Relaxed structures: GaAlAs2

Hydrostatic pressure was applied to GaAlAs2. The atoms and the lattice relaxed at each pressure.

GaAlAs2 (P3m1), relaxed in PBEsol (GPAW):
{"group": "P3m1", "cell": {"a": 4.011, "c": 6.6}, "sites": [["Al", "1a", 0, 0, 0.4988], ["As", "1a", 0, 0, 0.8732], ["As", "1c", "2/3", "1/3", 0.3752], ["Ga", "1c", "2/3", "1/3", 0.0008]]}

GaAlAs2 (P3m1), relaxed in PBEsol+D3(BJ) (VASP):
{"group": "P3m1", "cell": {"a": 3.961, "c": 6.523}, "sites": [["Al", "1a", 0, 0, 0.499], ["As", "1a", 0, 0, 0.8741], ["As", "1c", "2/3", "1/3", 0.3741], ["Ga", "1c", "2/3", "1/3", 0.0008]]}

GaAlAs2 (P3m1), at 2 GPa, relaxed in PBEsol (GPAW):
{"group": "P3m1", "cell": {"a": 3.976, "c": 6.544}, "sites": [["Al", "1a", 0, 0, 0.4989], ["As", "1a", 0, 0, 0.8731], ["As", "1c", "2/3", "1/3", 0.3752], ["Ga", "1c", "2/3", "1/3", 0.0009]]}

GaAlAs2 (P3m1), at 2 GPa, relaxed in PBEsol+D3(BJ) (VASP):
{"group": "P3m1", "cell": {"a": 3.928, "c": 6.472}, "sites": [["Al", "1a", 0, 0, 0.4992], ["As", "1a", 0, 0, 0.8741], ["As", "1c", "2/3", "1/3", 0.374], ["Ga", "1c", "2/3", "1/3", 0.0008]]}

GaAlAs2 (P3m1), at 2 GPa, relaxed in r2SCAN (VASP):
{"group": "P3m1", "cell": {"a": 3.967, "c": 6.536}, "sites": [["Al", "1a", 0, 0, 0.4988], ["As", "1a", 0, 0, 0.8734], ["As", "1c", "2/3", "1/3", 0.3747], ["Ga", "1c", "2/3", "1/3", 0.0011]]}

GaAlAs2 (P3m1), at 4 GPa, relaxed in PBEsol (GPAW):
{"group": "P3m1", "cell": {"a": 3.944, "c": 6.495}, "sites": [["Al", "1a", 0, 0, 0.4989], ["As", "1a", 0, 0, 0.8729], ["As", "1c", "2/3", "1/3", 0.3751], ["Ga", "1c", "2/3", "1/3", 0.001]]}

GaAlAs2 (P3m1), at 4 GPa, relaxed in PBEsol+D3(BJ) (VASP):
{"group": "P3m1", "cell": {"a": 3.898, "c": 6.426}, "sites": [["Al", "1a", 0, 0, 0.4993], ["As", "1a", 0, 0, 0.874], ["As", "1c", "2/3", "1/3", 0.3738], ["Ga", "1c", "2/3", "1/3", 0.0009]]}

GaAlAs2 (P3m1), at 4 GPa, relaxed in r2SCAN (VASP):
{"group": "P3m1", "cell": {"a": 3.936, "c": 6.489}, "sites": [["Al", "1a", 0, 0, 0.4989], ["As", "1a", 0, 0, 0.8733], ["As", "1c", "2/3", "1/3", 0.3745], ["Ga", "1c", "2/3", "1/3", 0.0013]]}

GaAlAs2 (P3m1), at 8 GPa, relaxed in PBEsol (GPAW):
{"group": "P3m1", "cell": {"a": 3.888, "c": 6.411}, "sites": [["Al", "1a", 0, 0, 0.4991], ["As", "1a", 0, 0, 0.8727], ["As", "1c", "2/3", "1/3", 0.375], ["Ga", "1c", "2/3", "1/3", 0.0012]]}

GaAlAs2 (P3m1), at 8 GPa, relaxed in PBEsol+D3(BJ) (VASP):
{"group": "P3m1", "cell": {"a": 3.845, "c": 6.347}, "sites": [["Al", "1a", 0, 0, 0.4995], ["As", "1a", 0, 0, 0.8738], ["As", "1c", "2/3", "1/3", 0.3736], ["Ga", "1c", "2/3", "1/3", 0.0011]]}

GaAlAs2 (P3m1), at 8 GPa, relaxed in r2SCAN (VASP):
{"group": "P3m1", "cell": {"a": 3.882, "c": 6.407}, "sites": [["Al", "1a", 0, 0, 0.4991], ["As", "1a", 0, 0, 0.8731], ["As", "1c", "2/3", "1/3", 0.3743], ["Ga", "1c", "2/3", "1/3", 0.0015]]}
